Relaxed structures: ScNi2Si2

In ScNi2Si2, every Ni atom was replaced by Pd, Ag, Pt or Au. Each began in the structure of ScNi2Si2, and the atoms and the lattice relaxed within its symmetry.

ScNi2Si2 (I4/mmm), relaxed in optPBE-vdW (VASP):
{"group": "I4/mmm", "cell": {"a": 3.839, "c": 9.594}, "sites": [["Ni", "4d", 0, 0.5, 0.25], ["Sc", "2a", 0, 0, 0], ["Si", "4e", 0, 0, 0.3789]]}

ScNi2Si2 (I4/mmm), relaxed in HSE06 (our DFT code):
{"group": "I4/mmm", "cell": {"a": 3.822, "c": 9.38}, "sites": [["Ni", "4d", 0, 0.5, 0.25], ["Sc", "2a", 0, 0, 0], ["Si", "4e", 0, 0, 0.3761]]}

ScNi2Si2 (I4/mmm), relaxed in HISS (our DFT code):
{"group": "I4/mmm", "cell": {"a": 3.815, "c": 9.3}, "sites": [["Ni", "4d", 0, 0.5, 0.25], ["Sc", "2a", 0, 0, 0], ["Si", "4e", 0, 0, 0.3754]]}

ScNi2Si2 (I4/mmm), relaxed in vdW-DF-C09 (SIESTA):
{"group": "I4/mmm", "cell": {"a": 3.779, "c": 9.605}, "sites": [["Ni", "4d", 0, 0.5, 0.25], ["Sc", "2a", 0, 0, 0], ["Si", "4e", 0, 0, 0.3797]]}

ScPd2Si2 (I4/mmm), relaxed in PBEsol (our DFT code):
{"group": "I4/mmm", "cell": {"a": 3.956, "c": 10.045}, "sites": [["Pd", "4d", 0, 0.5, 0.25], ["Sc", "2a", 0, 0, 0], ["Si", "4e", 0, 0, 0.3879]]}

ScPd2Si2 (I4/mmm), relaxed in HSE06 (our DFT code):
{"group": "I4/mmm", "cell": {"a": 3.992, "c": 10.004}, "sites": [["Pd", "4d", 0, 0.5, 0.25], ["Sc", "2a", 0, 0, 0], ["Si", "4e", 0, 0, 0.3874]]}

ScPd2Si2 (I4/mmm), relaxed in HISS (our DFT code):
{"group": "I4/mmm", "cell": {"a": 3.986, "c": 9.969}, "sites": [["Pd", "4d", 0, 0.5, 0.25], ["Sc", "2a", 0, 0, 0], ["Si", "4e", 0, 0, 0.3876]]}

ScPd2Si2 (I4/mmm), relaxed in vdW-DF-C09 (SIESTA):
{"group": "I4/mmm", "cell": {"a": 3.958, "c": 10.114}, "sites": [["Pd", "4d", 0, 0.5, 0.25], ["Sc", "2a", 0, 0, 0], ["Si", "4e", 0, 0, 0.3885]]}

ScAg2Si2 (I4/mmm), relaxed in HISS (our DFT code):
{"group": "I4/mmm", "cell": {"a": 4.001, "c": 10.869}, "sites": [["Ag", "4d", 0, 0.5, 0.25], ["Sc", "2a", 0, 0, 0], ["Si", "4e", 0, 0, 0.3977]]}

ScAg2Si2 (I4/mmm), relaxed in vdW-DF-C09 (SIESTA):
{"group": "I4/mmm", "cell": {"a": 3.983, "c": 10.893}, "sites": [["Ag", "4d", 0, 0.5, 0.25], ["Sc", "2a", 0, 0, 0], ["Si", "4e", 0, 0, 0.397]]}

ScPt2Si2 (I4/mmm), unstable to distortion according to a learned potential, relaxed in HSE06 (our DFT code):
{"group": "I4/mmm", "cell": {"a": 3.97, "c": 10.124}, "sites": [["Pt", "4d", 0, 0.5, 0.25], ["Sc", "2a", 0, 0, 0], ["Si", "4e", 0, 0, 0.3899]]}

ScPt2Si2 (I4/mmm), unstable to distortion according to a learned potential, relaxed in HISS (our DFT code):
{"group": "I4/mmm", "cell": {"a": 3.949, "c": 10.118}, "sites": [["Pt", "4d", 0, 0.5, 0.25], ["Sc", "2a", 0, 0, 0], ["Si", "4e", 0, 0, 0.3905]]}

ScPt2Si2 (I4/mmm), unstable to distortion according to a learned potential, relaxed in vdW-DF-C09 (SIESTA):
{"group": "I4/mmm", "cell": {"a": 3.999, "c": 10.067}, "sites": [["Pt", "4d", 0, 0.5, 0.25], ["Sc", "2a", 0, 0, 0], ["Si", "4e", 0, 0, 0.3886]]}

ScAu2Si2 (I4/mmm), relaxed in PBEsol (our DFT code):
{"group": "I4/mmm", "cell": {"a": 4.129, "c": 10.135}, "sites": [["Au", "4d", 0, 0.5, 0.25], ["Sc", "2a", 0, 0, 0], ["Si", "4e", 0, 0, 0.3895]]}

ScAu2Si2 (I4/mmm), relaxed in optPBE-vdW (VASP):
{"group": "I4/mmm", "cell": {"a": 4.215, "c": 10.219}, "sites": [["Au", "4d", 0, 0.5, 0.25], ["Sc", "2a", 0, 0, 0], ["Si", "4e", 0, 0, 0.3897]]}

ScAu2Si2 (I4/mmm), relaxed in HSE06 (our DFT code):
{"group": "I4/mmm", "cell": {"a": 4.136, "c": 10.233}, "sites": [["Au", "4d", 0, 0.5, 0.25], ["Sc", "2a", 0, 0, 0], ["Si", "4e", 0, 0, 0.3908]]}

ScAu2Si2 (I4/mmm), relaxed in HISS (our DFT code):
{"group": "I4/mmm", "cell": {"a": 4.124, "c": 10.208}, "sites": [["Au", "4d", 0, 0.5, 0.25], ["Sc", "2a", 0, 0, 0], ["Si", "4e", 0, 0, 0.3911]]}

ScAu2Si2 (I4/mmm), relaxed in vdW-DF-C09 (SIESTA):
{"group": "I4/mmm", "cell": {"a": 4.154, "c": 10.193}, "sites": [["Au", "4d", 0, 0.5, 0.25], ["Sc", "2a", 0, 0, 0], ["Si", "4e", 0, 0, 0.39]]}

ScPt2Si2 (I4/mmm), held on the lattice of ScNi2Si2, relaxed in r2SCAN (our DFT code):
{"group": "I4/mmm", "cell": {"a": 3.796, "c": 9.515}, "sites": [["Pt", "4d", 0, 0.5, 0.25], ["Sc", "2a", 0, 0, 0], ["Si", "4e", 0, 0, 0.3912]]}

ScPt2Si2 (I4/mmm), held on the lattice of ScNi2Si2, relaxed in PBEsol (our DFT code):
{"group": "I4/mmm", "cell": {"a": 3.771, "c": 9.523}, "sites": [["Pt", "4d", 0, 0.5, 0.25], ["Sc", "2a", 0, 0, 0], ["Si", "4e", 0, 0, 0.3916]]}

ScPt2Si2 (I4/mmm), held on the lattice of ScNi2Si2, relaxed in HSE06 (our DFT code):
{"group": "I4/mmm", "cell": {"a": 3.824, "c": 9.372}, "sites": [["Pt", "4d", 0, 0.5, 0.25], ["Sc", "2a", 0, 0, 0], ["Si", "4e", 0, 0, 0.3899]]}

ScPt2Si2 (I4/mmm), held on the lattice of ScNi2Si2, relaxed in HISS (our DFT code):
{"group": "I4/mmm", "cell": {"a": 3.817, "c": 9.299}, "sites": [["Pt", "4d", 0, 0.5, 0.25], ["Sc", "2a", 0, 0, 0], ["Si", "4e", 0, 0, 0.3898]]}

ScPt2Si2 (I4/mmm), held on the lattice of ScNi2Si2, relaxed in vdW-DF-C09 (SIESTA):
{"group": "I4/mmm", "cell": {"a": 3.779, "c": 9.605}, "sites": [["Pt", "4d", 0, 0.5, 0.25], ["Sc", "2a", 0, 0, 0], ["Si", "4e", 0, 0, 0.392]]}
